Relaxed structures: Ti3Nb3Al2C4

In Ti3Nb3Al2C4, every Ti atom was replaced by Hf or W. Each began in the structure of Ti3Nb3Al2C4, and the atoms and the lattice relaxed within its symmetry.

Ti3Nb3Al2C4 (P3m1), relaxed in r2SCAN (VASP):
{"group": "P3m1", "cell": {"a": 3.111, "c": 18.729}, "sites": [["Al", "1a", 0, 0, 0.2514], ["Al", "1a", 0, 0, 0.7482], ["C", "1b", "1/3", "2/3", 0.0747], ["C", "1b", "1/3", "2/3", 0.4283], ["C", "1c", "2/3", "1/3", 0.5645], ["C", "1c", "2/3", "1/3", 0.9314], ["Nb", "1a", 0, 0, 0.0018], ["Nb", "1b", "1/3", "2/3", 0.6286], ["Nb", "1b", "1/3", "2/3", 0.8682], ["Ti", "1a", 0, 0, 0.4985], ["Ti", "1c", "2/3", "1/3", 0.1327], ["Ti", "1c", "2/3", "1/3", 0.3718]]}

Hf3Nb3Al2C4 (P3m1), relaxed in r2SCAN (VASP):
{"group": "P3m1", "cell": {"a": 3.214, "c": 19.138}, "sites": [["Al", "1a", 0, 0, 0.2478], ["Al", "1a", 0, 0, 0.7522], ["C", "1b", "1/3", "2/3", 0.0633], ["C", "1b", "1/3", "2/3", 0.4325], ["C", "1c", "2/3", "1/3", 0.5768], ["C", "1c", "2/3", "1/3", 0.9261], ["Hf", "1a", 0, 0, 0.5058], ["Hf", "1c", "2/3", "1/3", 0.1265], ["Hf", "1c", "2/3", "1/3", 0.3697], ["Nb", "1a", 0, 0, 0.994], ["Nb", "1b", "1/3", "2/3", 0.6381], ["Nb", "1b", "1/3", "2/3", 0.8672]]}

Hf3Nb3Al2C4 (P3m1), relaxed in PBEsol (GPAW):
{"group": "P3m1", "cell": {"a": 3.198, "c": 19.07}, "sites": [["Al", "1a", 0, 0, 0.2475], ["Al", "1a", 0, 0, 0.7525], ["C", "1b", "1/3", "2/3", 0.0619], ["C", "1b", "1/3", "2/3", 0.433], ["C", "1c", "2/3", "1/3", 0.5779], ["C", "1c", "2/3", "1/3", 0.926], ["Hf", "1a", 0, 0, 0.5062], ["Hf", "1c", "2/3", "1/3", 0.1258], ["Hf", "1c", "2/3", "1/3", 0.3699], ["Nb", "1a", 0, 0, 0.9936], ["Nb", "1b", "1/3", "2/3", 0.6382], ["Nb", "1b", "1/3", "2/3", 0.8675]]}

Hf3Nb3Al2C4 (P3m1), relaxed in PBE (CP2K):
{"group": "P3m1", "cell": {"a": 3.217, "c": 19.162}, "sites": [["Al", "1a", 0, 0, 0.248], ["Al", "1a", 0, 0, 0.752], ["C", "1b", "1/3", "2/3", 0.0635], ["C", "1b", "1/3", "2/3", 0.4325], ["C", "1c", "2/3", "1/3", 0.5763], ["C", "1c", "2/3", "1/3", 0.9262], ["Hf", "1a", 0, 0, 0.5058], ["Hf", "1c", "2/3", "1/3", 0.1261], ["Hf", "1c", "2/3", "1/3", 0.3705], ["Nb", "1a", 0, 0, 0.9942], ["Nb", "1b", "1/3", "2/3", 0.6373], ["Nb", "1b", "1/3", "2/3", 0.8677]]}

W3Nb3Al2C4 (P3m1), relaxed in PBEsol (GPAW):
{"group": "P3m1", "cell": {"a": 3.058, "c": 18.838}, "sites": [["Al", "1a", 0, 0, 0.2513], ["Al", "1a", 0, 0, 0.7485], ["C", "1b", "1/3", "2/3", 0.075], ["C", "1b", "1/3", "2/3", 0.4281], ["C", "1c", "2/3", "1/3", 0.5633], ["C", "1c", "2/3", "1/3", 0.9341], ["Nb", "1a", 0, 0, 0.0035], ["Nb", "1b", "1/3", "2/3", 0.6281], ["Nb", "1b", "1/3", "2/3", 0.868], ["W", "1a", 0, 0, 0.4972], ["W", "1c", "2/3", "1/3", 0.136], ["W", "1c", "2/3", "1/3", 0.3669]]}

W3Nb3Al2C4 (P3m1), relaxed in PBE (CP2K):
{"group": "P3m1", "cell": {"a": 3.078, "c": 18.955}, "sites": [["Al", "1a", 0, 0, 0.2517], ["Al", "1a", 0, 0, 0.7483], ["C", "1b", "1/3", "2/3", 0.0759], ["C", "1b", "1/3", "2/3", 0.4279], ["C", "1c", "2/3", "1/3", 0.562], ["C", "1c", "2/3", "1/3", 0.9343], ["Nb", "1a", 0, 0, 0.0039], ["Nb", "1b", "1/3", "2/3", 0.6279], ["Nb", "1b", "1/3", "2/3", 0.868], ["W", "1a", 0, 0, 0.4964], ["W", "1c", "2/3", "1/3", 0.1363], ["W", "1c", "2/3", "1/3", 0.3676]]}

W3Nb3Al2C4 (P3m1), held on the lattice of Ti3Nb3Al2C4, relaxed in r2SCAN (VASP):
{"group": "P3m1", "cell": {"a": 3.111, "c": 18.729}, "sites": [["Al", "1a", 0, 0, 0.2516], ["Al", "1a", 0, 0, 0.7482], ["C", "1b", "1/3", "2/3", 0.0762], ["C", "1b", "1/3", "2/3", 0.4271], ["C", "1c", "2/3", "1/3", 0.5624], ["C", "1c", "2/3", "1/3", 0.9343], ["Nb", "1a", 0, 0, 0.0043], ["Nb", "1b", "1/3", "2/3", 0.6286], ["Nb", "1b", "1/3", "2/3", 0.8674], ["W", "1a", 0, 0, 0.496], ["W", "1c", "2/3", "1/3", 0.1364], ["W", "1c", "2/3", "1/3", 0.3675]]}

W3Nb3Al2C4 (P3m1), held on the lattice of Ti3Nb3Al2C4, relaxed in PBEsol (GPAW):
{"group": "P3m1", "cell": {"a": 3.092, "c": 18.596}, "sites": [["Al", "1a", 0, 0, 0.2515], ["Al", "1a", 0, 0, 0.7483], ["C", "1b", "1/3", "2/3", 0.0755], ["C", "1b", "1/3", "2/3", 0.4278], ["C", "1c", "2/3", "1/3", 0.5632], ["C", "1c", "2/3", "1/3", 0.9339], ["Nb", "1a", 0, 0, 0.0037], ["Nb", "1b", "1/3", "2/3", 0.6283], ["Nb", "1b", "1/3", "2/3", 0.8677], ["W", "1a", 0, 0, 0.4967], ["W", "1c", "2/3", "1/3", 0.1361], ["W", "1c", "2/3", "1/3", 0.3674]]}

W3Nb3Al2C4 (P3m1), held on the lattice of Ti3Nb3Al2C4, relaxed in PBE (CP2K):
{"group": "P3m1", "cell": {"a": 3.116, "c": 18.753}, "sites": [["Al", "1a", 0, 0, 0.2519], ["Al", "1a", 0, 0, 0.7481], ["C", "1b", "1/3", "2/3", 0.0765], ["C", "1b", "1/3", "2/3", 0.4274], ["C", "1c", "2/3", "1/3", 0.5618], ["C", "1c", "2/3", "1/3", 0.9342], ["Nb", "1a", 0, 0, 0.0042], ["Nb", "1b", "1/3", "2/3", 0.6279], ["Nb", "1b", "1/3", "2/3", 0.8679], ["W", "1a", 0, 0, 0.4957], ["W", "1c", "2/3", "1/3", 0.1362], ["W", "1c", "2/3", "1/3", 0.3682]]}
